Relaxed structures: ZnAs2Te

Biaxial strain was applied to ZnAs2Te in the (0001) plane. Positive strain is tensile. Indices refer to the conventional cell of the ordered crystal (R3m). The atoms and the rest of the lattice relaxed, so that the only stress is the imposed one.

ZnAs2Te (R3m), relaxed in HSE06+D3 (VASP):
{"group": "R3m", "cell": {"a": 3.988, "c": 21.455}, "sites": [["As", "3a", 0, 0, 0.1578], ["As", "3a", 0, 0, 0.8787], ["Te", "3a", 0, 0, 0.3823], ["Zn", "3a", 0, 0, 0.9933]]}

ZnAs2Te (R3m), relaxed in r2SCAN+D4 (VASP):
{"group": "R3m", "cell": {"a": 4.005, "c": 21.564}, "sites": [["As", "3a", 0, 0, 0.1201], ["As", "3a", 0, 0, 0.8412], ["Te", "3a", 0, 0, 0.6199], ["Zn", "3a", 0, 0, 0.0066]]}

ZnAs2Te (R3m), relaxed in LDA (SIESTA):
{"group": "R3m", "cell": {"a": 4.005, "c": 21.229}, "sites": [["As", "3a", 0, 0, 0.121], ["As", "3a", 0, 0, 0.8432], ["Te", "3a", 0, 0, 0.6169], ["Zn", "3a", 0, 0, 0.0067]]}

ZnAs2Te (R3m), -0.5% biaxial strain in the (0001) plane, relaxed in HSE06+D3 (VASP):
{"group": "R3m", "cell": {"a": 3.968, "c": 21.525}, "sites": [["As", "3a", 0, 0, 0.1211], ["As", "3a", 0, 0, 0.8422], ["Te", "3a", 0, 0, 0.6176], ["Zn", "3a", 0, 0, 0.0069]]}

ZnAs2Te (R3m), -0.5% biaxial strain in the (0001) plane, relaxed in rev-vdW-DF2 (VASP):
{"group": "R3m", "cell": {"a": 4.02, "c": 21.669}, "sites": [["As", "3a", 0, 0, 0.1574], ["As", "3a", 0, 0, 0.8793], ["Te", "3a", 0, 0, 0.3823], ["Zn", "3a", 0, 0, 0.9931]]}

ZnAs2Te (R3m), -0.5% biaxial strain in the (0001) plane, relaxed in r2SCAN+D3(BJ) (VASP):
{"group": "R3m", "cell": {"a": 3.978, "c": 21.563}, "sites": [["As", "3a", 0, 0, 0.12], ["As", "3a", 0, 0, 0.8414], ["Te", "3a", 0, 0, 0.6194], ["Zn", "3a", 0, 0, 0.0069]]}

ZnAs2Te (R3m), -0.5% biaxial strain in the (0001) plane, relaxed in r2SCAN+D4 (VASP):
{"group": "R3m", "cell": {"a": 3.986, "c": 21.635}, "sites": [["As", "3a", 0, 0, 0.1199], ["As", "3a", 0, 0, 0.8412], ["Te", "3a", 0, 0, 0.6198], ["Zn", "3a", 0, 0, 0.0069]]}

ZnAs2Te (R3m), -0.5% biaxial strain in the (0001) plane, relaxed in LDA (SIESTA):
{"group": "R3m", "cell": {"a": 3.985, "c": 21.306}, "sites": [["As", "3a", 0, 0, 0.1567], ["As", "3a", 0, 0, 0.8792], ["Te", "3a", 0, 0, 0.3833], ["Zn", "3a", 0, 0, 0.993]]}

ZnAs2Te (R3m), +0.5% biaxial strain in the (0001) plane, relaxed in HSE06+D3 (VASP):
{"group": "R3m", "cell": {"a": 4.008, "c": 21.389}, "sites": [["As", "3a", 0, 0, 0.1215], ["As", "3a", 0, 0, 0.8421], ["Te", "3a", 0, 0, 0.6178], ["Zn", "3a", 0, 0, 0.0064]]}

ZnAs2Te (R3m), +0.5% biaxial strain in the (0001) plane, relaxed in rev-vdW-DF2 (VASP):
{"group": "R3m", "cell": {"a": 4.06, "c": 21.528}, "sites": [["As", "3a", 0, 0, 0.121], ["As", "3a", 0, 0, 0.8424], ["Te", "3a", 0, 0, 0.6179], ["Zn", "3a", 0, 0, 0.0064]]}

ZnAs2Te (R3m), +0.5% biaxial strain in the (0001) plane, relaxed in r2SCAN+D3(BJ) (VASP):
{"group": "R3m", "cell": {"a": 4.018, "c": 21.425}, "sites": [["As", "3a", 0, 0, 0.1587], ["As", "3a", 0, 0, 0.8796], ["Te", "3a", 0, 0, 0.3803], ["Zn", "3a", 0, 0, 0.9936]]}

ZnAs2Te (R3m), +0.5% biaxial strain in the (0001) plane, relaxed in r2SCAN+D4 (VASP):
{"group": "R3m", "cell": {"a": 4.026, "c": 21.492}, "sites": [["As", "3a", 0, 0, 0.1589], ["As", "3a", 0, 0, 0.8797], ["Te", "3a", 0, 0, 0.3799], ["Zn", "3a", 0, 0, 0.9937]]}

ZnAs2Te (R3m), +0.5% biaxial strain in the (0001) plane, relaxed in LDA (SIESTA):
{"group": "R3m", "cell": {"a": 4.025, "c": 21.15}, "sites": [["As", "3a", 0, 0, 0.1569], ["As", "3a", 0, 0, 0.8788], ["Te", "3a", 0, 0, 0.383], ["Zn", "3a", 0, 0, 0.9935]]}

ZnAs2Te (R3m), +1% biaxial strain in the (0001) plane, relaxed in HSE06+D3 (VASP):
{"group": "R3m", "cell": {"a": 4.028, "c": 21.322}, "sites": [["As", "3a", 0, 0, 0.1216], ["As", "3a", 0, 0, 0.842], ["Te", "3a", 0, 0, 0.618], ["Zn", "3a", 0, 0, 0.0062]]}

ZnAs2Te (R3m), +1% biaxial strain in the (0001) plane, relaxed in rev-vdW-DF2 (VASP):
{"group": "R3m", "cell": {"a": 4.081, "c": 21.459}, "sites": [["As", "3a", 0, 0, 0.1576], ["As", "3a", 0, 0, 0.8788], ["Te", "3a", 0, 0, 0.3819], ["Zn", "3a", 0, 0, 0.9939]]}

ZnAs2Te (R3m), +1% biaxial strain in the (0001) plane, relaxed in r2SCAN+D3(BJ) (VASP):
{"group": "R3m", "cell": {"a": 4.038, "c": 21.361}, "sites": [["As", "3a", 0, 0, 0.1206], ["As", "3a", 0, 0, 0.8412], ["Te", "3a", 0, 0, 0.6198], ["Zn", "3a", 0, 0, 0.0062]]}

ZnAs2Te (R3m), +1% biaxial strain in the (0001) plane, relaxed in r2SCAN+D4 (VASP):
{"group": "R3m", "cell": {"a": 4.046, "c": 21.421}, "sites": [["As", "3a", 0, 0, 0.1589], ["As", "3a", 0, 0, 0.8795], ["Te", "3a", 0, 0, 0.3798], ["Zn", "3a", 0, 0, 0.994]]}

ZnAs2Te (R3m), +1% biaxial strain in the (0001) plane, relaxed in LDA (SIESTA):
{"group": "R3m", "cell": {"a": 4.045, "c": 21.072}, "sites": [["As", "3a", 0, 0, 0.1214], ["As", "3a", 0, 0, 0.8431], ["Te", "3a", 0, 0, 0.6172], ["Zn", "3a", 0, 0, 0.0062]]}

ZnAs2Te (R3m), +1% biaxial strain in the (0001) plane, other dimensions held, relaxed in HSE06+D3 (VASP):
{"group": "R3m", "cell": {"a": 4.028, "c": 21.457}, "sites": [["As", "3a", 0, 0, 0.1214], ["As", "3a", 0, 0, 0.8418], ["Te", "3a", 0, 0, 0.6183], ["Zn", "3a", 0, 0, 0.0062]]}

ZnAs2Te (R3m), +1% biaxial strain in the (0001) plane, other dimensions held, relaxed in rev-vdW-DF2 (VASP):
{"group": "R3m", "cell": {"a": 4.081, "c": 21.598}, "sites": [["As", "3a", 0, 0, 0.1578], ["As", "3a", 0, 0, 0.879], ["Te", "3a", 0, 0, 0.3816], ["Zn", "3a", 0, 0, 0.9938]]}

ZnAs2Te (R3m), +1% biaxial strain in the (0001) plane, other dimensions held, relaxed in r2SCAN+D3(BJ) (VASP):
{"group": "R3m", "cell": {"a": 4.038, "c": 21.492}, "sites": [["As", "3a", 0, 0, 0.1204], ["As", "3a", 0, 0, 0.841], ["Te", "3a", 0, 0, 0.6202], ["Zn", "3a", 0, 0, 0.0062]]}

ZnAs2Te (R3m), +1% biaxial strain in the (0001) plane, other dimensions held, relaxed in r2SCAN+D4 (VASP):
{"group": "R3m", "cell": {"a": 4.046, "c": 21.567}, "sites": [["As", "3a", 0, 0, 0.1592], ["As", "3a", 0, 0, 0.8798], ["Te", "3a", 0, 0, 0.3793], ["Zn", "3a", 0, 0, 0.9939]]}

ZnAs2Te (R3m), +1% biaxial strain in the (0001) plane, other dimensions held, relaxed in LDA (SIESTA):
{"group": "R3m", "cell": {"a": 4.045, "c": 21.229}, "sites": [["As", "3a", 0, 0, 0.1212], ["As", "3a", 0, 0, 0.8429], ["Te", "3a", 0, 0, 0.6174], ["Zn", "3a", 0, 0, 0.0063]]}
